Relaxed structures: GaAl2P3

A uniaxial stress strained GaAl2P3 along [0001]. Positive strain is tensile. Indices refer to the conventional cell of the ordered crystal (P3m1). On the cubic axes of the simpler crystal in which Al and Ga aren't told apart, [0001] is of the type <111>. The atoms and the rest of the lattice relaxed, so that the only stress is the imposed one.

GaAl2P3 (P3m1), relaxed in AM05 (VASP):
{"group": "P3m1", "cell": {"a": 3.865, "c": 9.466}, "sites": [["Al", "1b", "1/3", "2/3", 0.0005], ["Al", "1c", "2/3", "1/3", 0.6663], ["Ga", "1a", 0, 0, 0.3333], ["P", "1a", 0, 0, 0.0838], ["P", "1b", "1/3", "2/3", 0.7499], ["P", "1c", "2/3", "1/3", 0.4161]]}

GaAl2P3 (P3m1), -0.8% uniaxial strain along [0001], relaxed in AM05 (VASP):
{"group": "P3m1", "cell": {"a": 3.871, "c": 9.39}, "sites": [["Al", "1b", "1/3", "2/3", 0.001], ["Al", "1c", "2/3", "1/3", 0.6669], ["Ga", "1a", 0, 0, 0.3338], ["P", "1a", 0, 0, 0.0833], ["P", "1b", "1/3", "2/3", 0.7494], ["P", "1c", "2/3", "1/3", 0.4158]]}

GaAl2P3 (P3m1), -1.6% uniaxial strain along [0001], relaxed in AM05 (VASP):
{"group": "P3m1", "cell": {"a": 3.878, "c": 9.315}, "sites": [["Al", "1b", "1/3", "2/3", 0.0014], ["Al", "1c", "2/3", "1/3", 0.6674], ["Ga", "1a", 0, 0, 0.3343], ["P", "1a", 0, 0, 0.0827], ["P", "1b", "1/3", "2/3", 0.7488], ["P", "1c", "2/3", "1/3", 0.4153]]}

GaAl2P3 (P3m1), -2.4% uniaxial strain along [0001], relaxed in r2SCAN (VASP):
{"group": "P3m1", "cell": {"a": 3.884, "c": 9.236}, "sites": [["Al", "1b", "1/3", "2/3", 0.0018], ["Al", "1c", "2/3", "1/3", 0.6682], ["Ga", "1a", 0, 0, 0.3347], ["P", "1a", 0, 0, 0.0815], ["P", "1b", "1/3", "2/3", 0.7482], ["P", "1c", "2/3", "1/3", 0.4155]]}

GaAl2P3 (P3m1), -2.4% uniaxial strain along [0001], relaxed in PBEsol (Quantum ESPRESSO):
{"group": "P3m1", "cell": {"a": 3.88, "c": 9.225}, "sites": [["Al", "1b", "1/3", "2/3", 0.0019], ["Al", "1c", "2/3", "1/3", 0.6682], ["Ga", "1a", 0, 0, 0.3349], ["P", "1a", 0, 0, 0.0818], ["P", "1b", "1/3", "2/3", 0.7481], ["P", "1c", "2/3", "1/3", 0.4151]]}

GaAl2P3 (P3m1), -2.4% uniaxial strain along [0001], relaxed in AM05 (VASP):
{"group": "P3m1", "cell": {"a": 3.885, "c": 9.239}, "sites": [["Al", "1b", "1/3", "2/3", 0.0019], ["Al", "1c", "2/3", "1/3", 0.6681], ["Ga", "1a", 0, 0, 0.3349], ["P", "1a", 0, 0, 0.0821], ["P", "1b", "1/3", "2/3", 0.7482], ["P", "1c", "2/3", "1/3", 0.4149]]}

GaAl2P3 (P3m1), -2.4% uniaxial strain along [0001], other dimensions held, relaxed in r2SCAN (VASP):
{"group": "P3m1", "cell": {"a": 3.865, "c": 9.236}, "sites": [["Al", "1b", "1/3", "2/3", 0.0016], ["Al", "1c", "2/3", "1/3", 0.668], ["Ga", "1a", 0, 0, 0.3345], ["P", "1a", 0, 0, 0.0818], ["P", "1b", "1/3", "2/3", 0.7485], ["P", "1c", "2/3", "1/3", 0.4156]]}

GaAl2P3 (P3m1), -2.4% uniaxial strain along [0001], other dimensions held, relaxed in PBEsol (Quantum ESPRESSO):
{"group": "P3m1", "cell": {"a": 3.859, "c": 9.225}, "sites": [["Al", "1b", "1/3", "2/3", 0.0017], ["Al", "1c", "2/3", "1/3", 0.6679], ["Ga", "1a", 0, 0, 0.3347], ["P", "1a", 0, 0, 0.0821], ["P", "1b", "1/3", "2/3", 0.7484], ["P", "1c", "2/3", "1/3", 0.4153]]}

GaAl2P3 (P3m1), -2.4% uniaxial strain along [0001], other dimensions held, relaxed in AM05 (VASP):
{"group": "P3m1", "cell": {"a": 3.865, "c": 9.239}, "sites": [["Al", "1b", "1/3", "2/3", 0.0017], ["Al", "1c", "2/3", "1/3", 0.6678], ["Ga", "1a", 0, 0, 0.3346], ["P", "1a", 0, 0, 0.0824], ["P", "1b", "1/3", "2/3", 0.7484], ["P", "1c", "2/3", "1/3", 0.415]]}
